Relaxed structures: HfZr6TiN8

In HfZr6TiN8, every Ti atom was replaced by V or Ru. Each began in the structure of HfZr6TiN8, and the atoms and the lattice relaxed within its symmetry.

HfZr6TiN8 (P2/m), relaxed in PBEsol (VASP):
{"group": "P2/m", "cell": {"a": 5.52, "b": 3.185, "c": 10.586, "beta": 99.93}, "sites": [["Hf", "1g", 0.5, 0, 0.5], ["N", "2m", 0.1251, 0, 0.3839], ["N", "2m", 0.3765, 0, 0.1276], ["N", "2n", 0.1252, 0.5, 0.8731], ["N", "2n", 0.3702, 0.5, 0.6178], ["Ti", "1f", 0, 0.5, 0.5], ["Zr", "1a", 0, 0, 0], ["Zr", "1e", 0.5, 0.5, 0], ["Zr", "2m", 0.2453, 0, 0.7445], ["Zr", "2n", 0.2479, 0.5, 0.2529]]}

HfZr6VN8 (P2/m), spin-polarized, relaxed in r2SCAN (VASP) (doubtful):
{"group": "P2/m", "cell": {"a": 5.556, "b": 3.224, "c": 10.63, "beta": 99.98}, "sites": [["Hf", "1g", 0.5, 0, 0.5], ["N", "2m", 0.1296, 0, 0.3813], ["N", "2m", 0.3791, 0, 0.1292], ["N", "2n", 0.126, 0.5, 0.8717], ["N", "2n", 0.3747, 0.5, 0.6183], ["V", "1f", 0, 0.5, 0.5], ["Zr", "1a", 0, 0, 0], ["Zr", "1e", 0.5, 0.5, 0], ["Zr", "2m", 0.2435, 0, 0.7428], ["Zr", "2n", 0.2462, 0.5, 0.25]]}

HfZr6RuN8 (P2/m), relaxed in r2SCAN (VASP):
{"group": "P2/m", "cell": {"a": 5.566, "b": 3.233, "c": 10.596, "beta": 100.0}, "sites": [["Hf", "1g", 0.5, 0, 0.5], ["N", "2m", 0.1313, 0, 0.383], ["N", "2m", 0.3824, 0, 0.1313], ["N", "2n", 0.1277, 0.5, 0.8694], ["N", "2n", 0.3799, 0.5, 0.6184], ["Ru", "1f", 0, 0.5, 0.5], ["Zr", "1a", 0, 0, 0], ["Zr", "1e", 0.5, 0.5, 0], ["Zr", "2m", 0.243, 0, 0.741], ["Zr", "2n", 0.2431, 0.5, 0.2452]]}
